Relaxed structures: Y3RuZn2

In Y3RuZn2, every Ru atom was replaced by Fe, Co or Os. Each began in the structure of Y3RuZn2, and the atoms and the lattice relaxed within its symmetry.

Y3RuZn2 (P4/mmm), relaxed in PBEsol (our DFT code):
{"group": "P4/mmm", "cell": {"a": 3.457, "c": 10.477}, "sites": [["Ru", "1d", 0.5, 0.5, 0.5], ["Y", "1a", 0, 0, 0], ["Y", "2g", 0, 0, 0.3459], ["Zn", "2h", 0.5, 0.5, 0.1698]]}

Y3RuZn2 (P4/mmm), relaxed in optB88-vdW (CP2K):
{"group": "P4/mmm", "cell": {"a": 3.499, "c": 10.648}, "sites": [["Ru", "1d", 0.5, 0.5, 0.5], ["Y", "1a", 0, 0, 0], ["Y", "2g", 0, 0, 0.3464], ["Zn", "2h", 0.5, 0.5, 0.1691]]}

Y3FeZn2 (P4/mmm), spin-polarized, relaxed in r2SCAN (our DFT code):
{"group": "P4/mmm", "cell": {"a": 3.542, "c": 10.615}, "sites": [["Fe", "1d", 0.5, 0.5, 0.5], ["Y", "1a", 0, 0, 0], ["Y", "2g", 0, 0, 0.3416], ["Zn", "2h", 0.5, 0.5, 0.1699]]}

Y3CoZn2 (P4/mmm), spin-polarized, relaxed in HSE06 (our DFT code):
{"group": "P4/mmm", "cell": {"a": 3.538, "c": 10.696}, "sites": [["Co", "1d", 0.5, 0.5, 0.5], ["Y", "1a", 0, 0, 0], ["Y", "2g", 0, 0, 0.3447], ["Zn", "2h", 0.5, 0.5, 0.1718]]}

Y3OsZn2 (P4/mmm), relaxed in r2SCAN (our DFT code):
{"group": "P4/mmm", "cell": {"a": 3.489, "c": 10.677}, "sites": [["Os", "1d", 0.5, 0.5, 0.5], ["Y", "1a", 0, 0, 0], ["Y", "2g", 0, 0, 0.3472], ["Zn", "2h", 0.5, 0.5, 0.1691]]}

Y3OsZn2 (P4/mmm), relaxed in HSE06 (our DFT code):
{"group": "P4/mmm", "cell": {"a": 3.49, "c": 10.813}, "sites": [["Os", "1d", 0.5, 0.5, 0.5], ["Y", "1a", 0, 0, 0], ["Y", "2g", 0, 0, 0.3501], ["Zn", "2h", 0.5, 0.5, 0.1717]]}

Y3OsZn2 (P4/mmm), relaxed in optB88-vdW (CP2K):
{"group": "P4/mmm", "cell": {"a": 3.49, "c": 10.731}, "sites": [["Os", "1d", 0.5, 0.5, 0.5], ["Y", "1a", 0, 0, 0], ["Y", "2g", 0, 0, 0.3474], ["Zn", "2h", 0.5, 0.5, 0.168]]}
